ScNbSn4 (F222)

ScNbSn4 was built from ScNbSi4 (F222; itself made from TiSi2 by substitution) by replacing Si by Sn.

PBEsol: plane-wave DFT (VASP), gave the structure
PET-OMAD-S: machine-learned potential, relaxed for itself

Computing times, on virtual CPUs of a shared server
Method | k-points | One run
PBEsol (VASP) | 11×11×11 | 2.7 min on 6 CPUs
r2SCAN (VASP) | 11×11×11 | 4.8 min on 12 CPUs
PET-OMAD-S | n/a | under 1 s on 1 CPU
One run is the wall time to compute the 6-atom cell from scratch, at fixed geometry with those k-points, plus any analysis of its bands, orbitals and charges, which differs between methods.

The density of states is a broadened average over interpolated bands, and can be 20% or more from the value at the Fermi level itself.

{"space_group": "F222 (No. 22)", "abc_angstrom": [5.541, 9.425, 9.781], "angles": [90, 90, 90], "sites": [["Sn", "8f", 0, 0.1691, 0], ["Sn", "8i", 0.25, 0.0784, 0.25], ["Sc", "4b", 0, 0, 0.5], ["Nb", "4d", 0.25, 0.25, 0.75]]}

Property | PBEsol | PET-OMAD-S
Formation energy (eV/atom) | −0.351 | −0.339
Volume per atom (Å³) | 21.28 | 21.32
Bulk modulus (GPa) | n/a | 91
Density of states at E_F (states/eV per atom) | 0.41 | n/a

It has no band gap in PBEsol, and the states at the Fermi level are mainly Nb d, Sc d and Sn p.

At 0 K, PET-OMAD-S finds no imaginary vibration in a supercell of 48 atoms.